Relaxed structures: MgGeP2

In MgGeP2, every Mg atom was replaced by Ca or Sr. Each began in the structure of MgGeP2, and the atoms and the lattice relaxed within its symmetry.

MgGeP2 (I-42d), relaxed in r2SCAN-L (VASP):
{"group": "I-42d", "cell": {"a": 5.735, "c": 10.678}, "sites": [["Ge", "4b", 0, 0, 0.5], ["Mg", "4a", 0, 0, 0], ["P", "8d", 0.2225, 0.75, 0.625]]}

CaGeP2 (I-42d), unstable to distortion according to a learned potential, relaxed in HSE06 (VASP):
{"group": "I-42d", "cell": {"a": 6.661, "c": 8.318}, "sites": [["Ca", "4a", 0, 0, 0], ["Ge", "4b", 0, 0, 0.5], ["P", "8d", 0.1813, 0.75, 0.625]]}

CaGeP2 (I-42d), unstable to distortion according to a learned potential, relaxed in PBEsol (Quantum ESPRESSO):
{"group": "I-42d", "cell": {"a": 6.681, "c": 7.985}, "sites": [["Ca", "4a", 0, 0, 0], ["Ge", "4b", 0, 0, 0.5], ["P", "8d", 0.1848, 0.75, 0.625]]}

CaGeP2 (I-42d), unstable to distortion according to a learned potential, relaxed in r2SCAN-L (VASP):
{"group": "I-42d", "cell": {"a": 6.661, "c": 8.262}, "sites": [["Ca", "4a", 0, 0, 0], ["Ge", "4b", 0, 0, 0.5], ["P", "8d", 0.1841, 0.75, 0.625]]}

SrGeP2 (I-42d), relaxed in PBEsol (Quantum ESPRESSO):
{"group": "I-42d", "cell": {"a": 6.946, "c": 7.798}, "sites": [["Ge", "4b", 0, 0, 0.5], ["P", "8d", 0.1701, 0.75, 0.625], ["Sr", "4a", 0, 0, 0]]}

SrGeP2 (I-42d), relaxed in r2SCAN-L (VASP):
{"group": "I-42d", "cell": {"a": 6.953, "c": 7.995}, "sites": [["Ge", "4b", 0, 0, 0.5], ["P", "8d", 0.1685, 0.75, 0.625], ["Sr", "4a", 0, 0, 0]]}
